Relaxed structures: Sc8Ge3BiTe4

One point defect at a time was put into Sc8Ge3BiTe4: Sc vacancy (next to 1 Bi, 2 Ge and 3 Te); Te vacancy (site 2 of 2); Ge-on-Te antisite (site 2 of 2). The perfect cell has 32 atoms. Its lattice was held, and the atoms relaxed.

A neutral Sc vacancy (next to 1 Bi, 2 Ge and 3 Te) in Sc8Ge3BiTe4 (R-3m), 32-atom cell, relaxed in r2SCAN:
31
Lattice="-8.1408 0 0 4.0704 -7.0502 0 4.0704 -2.3501 13.4669" pbc="T T T"
Te -0.018 -7.05 0.007
Te -2.04 -3.522 0.002
Te 2.026 -3.509 0.007
Sc -4.051 -4.818 1.877
Sc 0.001 -4.7 1.911
Sc -6.203 -1.119 1.87
Sc -1.923 -1.133 1.877
Ge -2.017 -5.89 3.373
Ge 2.048 -5.882 3.363
Bi -4.052 -2.36 3.383
Ge 0.022 -2.359 3.373
Sc 4.074 -7.052 4.874
Sc 0.035 -6.943 4.915
Sc 1.96 -3.609 4.915
Sc -1.892 -3.608 4.971
Te -4.016 -4.7 6.694
Te -6.088 -1.185 6.726
Te -2.008 -1.222 6.694
Te 0.111 -4.764 6.798
Sc -1.938 -5.828 8.581
Sc 0.008 -2.458 8.581
Sc -4.07 -2.35 8.614
Bi 3.883 -6.942 9.939
Ge -0.045 -7.076 10.109
Ge -2.035 -3.525 10.096
Ge 2.035 -3.474 10.109
Sc 0.008 -4.705 11.536
Sc 1.924 -8.266 11.577
Sc 6.09 -8.216 11.619
Sc 4.05 -4.583 11.577
Te 8.114 -9.385 13.457

A neutral Sc vacancy (next to 1 Bi, 2 Ge and 3 Te) in Sc8Ge3BiTe4 (R-3m), 32-atom cell, relaxed in PBEsol:
31
Lattice="-8.0406 0 0 4.0203 -6.9634 0 4.0203 -2.3211 13.2634" pbc="T T T"
Te -0.005 -6.96 0.002
Te -2.016 -3.478 0.001
Te 2.005 -3.479 0.002
Sc -4.001 -4.754 1.834
Sc -6.128 -1.104 1.819
Sc -1.904 -1.122 1.834
Sc -0.002 -4.641 1.871
Ge -1.992 -5.816 3.326
Ge 2.021 -5.809 3.314
Bi -3.999 -2.333 3.345
Ge 0.02 -2.33 3.326
Sc 4.026 -6.967 4.803
Sc 0.029 -6.855 4.856
Sc -1.854 -3.572 4.92
Sc 1.931 -3.561 4.856
Te -3.983 -4.652 6.611
Te -6.017 -1.169 6.627
Te -1.983 -1.188 6.611
Te 0.145 -4.726 6.738
Sc -1.923 -5.757 8.427
Sc 0.004 -2.42 8.427
Sc -4.012 -2.326 8.456
Bi 3.766 -6.816 9.747
Ge -0.004 -6.973 9.93
Ge -2.011 -3.481 9.943
Ge 2.016 -3.473 9.93
Sc 1.914 -8.179 11.445
Sc 6.012 -8.113 11.415
Sc -0.005 -4.639 11.393
Sc 4.02 -4.531 11.445
Te 7.994 -9.258 13.242

A neutral Te vacancy (site 2 of 2) in Sc8Ge3BiTe4 (R-3m), 32-atom cell, relaxed in r2SCAN:
{"group": "C2/m", "cell": {"a": 14.1, "b": 8.141, "c": 14.264, "beta": 109.24}, "sites": [["Bi", "4i", 0.2477, 0, 0.7469], ["Ge", "4i", 0.2487, 0, 0.2486], ["Ge", "8j", 0.0001, 0.2491, 0.2515], ["Sc", "4i", 0.1114, 0.5, 0.3612], ["Sc", "4i", 0.1116, 0, 0.86], ["Sc", "4i", 0.1191, 0.5, 0.859], ["Sc", "4i", 0.1214, 0, 0.3567], ["Sc", "8j", 0.1244, 0.24, 0.1378], ["Sc", "8j", 0.1281, 0.2692, 0.6409], ["Te", "2a", 0, 0, 0], ["Te", "2b", 0, 0.5, 0], ["Te", "2d", 0, 0.5, 0.5], ["Te", "4e", 0.25, 0.25, 0], ["Te", "4f", 0.25, 0.25, 0.5]]}

A neutral Te vacancy (site 2 of 2) in Sc8Ge3BiTe4 (R-3m), 32-atom cell, relaxed in PBEsol:
{"group": "C2/m", "cell": {"a": 13.927, "b": 8.041, "c": 14.052, "beta": 109.29}, "sites": [["Bi", "4i", 0.2478, 0, 0.747], ["Ge", "4i", 0.2484, 0, 0.2481], ["Ge", "8j", 0.0001, 0.2491, 0.2515], ["Sc", "4i", 0.1122, 0.5, 0.3628], ["Sc", "4i", 0.1123, 0, 0.8614], ["Sc", "4i", 0.1195, 0.5, 0.86], ["Sc", "4i", 0.1217, 0, 0.3575], ["Sc", "8j", 0.124, 0.2405, 0.1364], ["Sc", "8j", 0.128, 0.2696, 0.64], ["Te", "2a", 0, 0, 0], ["Te", "2b", 0, 0.5, 0], ["Te", "2d", 0, 0.5, 0.5], ["Te", "4e", 0.25, 0.25, 0], ["Te", "4f", 0.25, 0.25, 0.5]]}

A neutral Ge-on-Te antisite (site 2 of 2) in Sc8Ge3BiTe4 (R-3m), 32-atom cell, relaxed in r2SCAN:
{"group": "C2/m", "cell": {"a": 14.1, "b": 8.141, "c": 14.264, "beta": 109.24}, "sites": [["Bi", "4i", 0.2497, 0.5, 0.2502], ["Ge", "2c", 0, 0, 0.5], ["Ge", "4i", 0.2473, 0.5, 0.7429], ["Ge", "8j", 0.0002, 0.2499, 0.251], ["Sc", "4i", 0.1115, 0, 0.8597], ["Sc", "4i", 0.1119, 0.5, 0.3614], ["Sc", "4i", 0.115, 0, 0.3686], ["Sc", "4i", 0.1207, 0.5, 0.856], ["Sc", "8j", 0.118, 0.246, 0.6279], ["Sc", "8j", 0.1276, 0.234, 0.1417], ["Te", "2a", 0, 0, 0], ["Te", "2b", 0, 0.5, 0], ["Te", "2d", 0, 0.5, 0.5], ["Te", "4e", 0.25, 0.25, 0], ["Te", "4f", 0.25, 0.25, 0.5]]}

A neutral Ge-on-Te antisite (site 2 of 2) in Sc8Ge3BiTe4 (R-3m), 32-atom cell, relaxed in PBEsol:
{"group": "C2/m", "cell": {"a": 13.927, "b": 8.041, "c": 14.052, "beta": 109.29}, "sites": [["Bi", "4i", 0.2498, 0.5, 0.2503], ["Ge", "2c", 0, 0, 0.5], ["Ge", "4i", 0.247, 0.5, 0.7422], ["Ge", "8j", 0.0002, 0.2499, 0.251], ["Sc", "4i", 0.1122, 0, 0.8611], ["Sc", "4i", 0.1129, 0.5, 0.3633], ["Sc", "4i", 0.1158, 0, 0.3687], ["Sc", "4i", 0.1208, 0.5, 0.8573], ["Sc", "8j", 0.1184, 0.2474, 0.6275], ["Sc", "8j", 0.1269, 0.2348, 0.1399], ["Te", "2a", 0, 0, 0], ["Te", "2b", 0, 0.5, 0], ["Te", "2d", 0, 0.5, 0.5], ["Te", "4e", 0.25, 0.25, 0], ["Te", "4f", 0.25, 0.25, 0.5]]}
